Relaxed structures: La4N3F3

Biaxial strain was applied to La4N3F3 in the (001) plane. Positive strain is tensile. Indices refer to the conventional cell of the ordered crystal (P2/m). The atoms and the rest of the lattice relaxed, so that the only stress is the imposed one.

La4N3F3 (P2/m), -1.5% biaxial strain in the (001) plane, relaxed in PBE:
{"group": "P2/m", "cell": {"a": 6.394, "b": 3.867, "c": 7.233, "beta": 92.0}, "sites": [["F", "1f", 0, 0.5, 0.5], ["F", "2n", 0.3679, 0.5, 0.8431], ["La", "2m", 0.2849, 0, 0.647], ["La", "2n", 0.2186, 0.5, 0.1609], ["N", "1a", 0, 0, 0], ["N", "2m", 0.354, 0, 0.3397]]}

La4N3F3 (P2/m), -3% biaxial strain in the (001) plane, relaxed in PBE:
{"group": "P2/m", "cell": {"a": 6.297, "b": 3.808, "c": 7.389, "beta": 92.81}, "sites": [["F", "1f", 0, 0.5, 0.5], ["F", "2n", 0.3653, 0.5, 0.8422], ["La", "2m", 0.2823, 0, 0.6406], ["La", "2n", 0.2206, 0.5, 0.1564], ["N", "1a", 0, 0, 0], ["N", "2m", 0.3534, 0, 0.3411]]}

La4N3F3 (P2/m), -4.5% biaxial strain in the (001) plane, relaxed in PBE:
{"group": "P2/m", "cell": {"a": 6.201, "b": 3.749, "c": 7.557, "beta": 93.55}, "sites": [["F", "1f", 0, 0.5, 0.5], ["F", "2n", 0.3622, 0.5, 0.8411], ["La", "2m", 0.28, 0, 0.6349], ["La", "2n", 0.2225, 0.5, 0.1526], ["N", "1a", 0, 0, 0], ["N", "2m", 0.3521, 0, 0.3427]]}

La4N3F3 (P2/m), -4.5% biaxial strain in the (001) plane, other dimensions held, relaxed in PBE:
{"group": "P2/m", "cell": {"a": 6.199, "b": 3.749, "c": 7.091, "beta": 91.13}, "sites": [["F", "1f", 0, 0.5, 0.5], ["F", "2n", 0.3699, 0.5, 0.8471], ["La", "2m", 0.2766, 0, 0.6504], ["La", "2n", 0.218, 0.5, 0.1631], ["N", "1a", 0, 0, 0], ["N", "2m", 0.3528, 0, 0.3414]]}
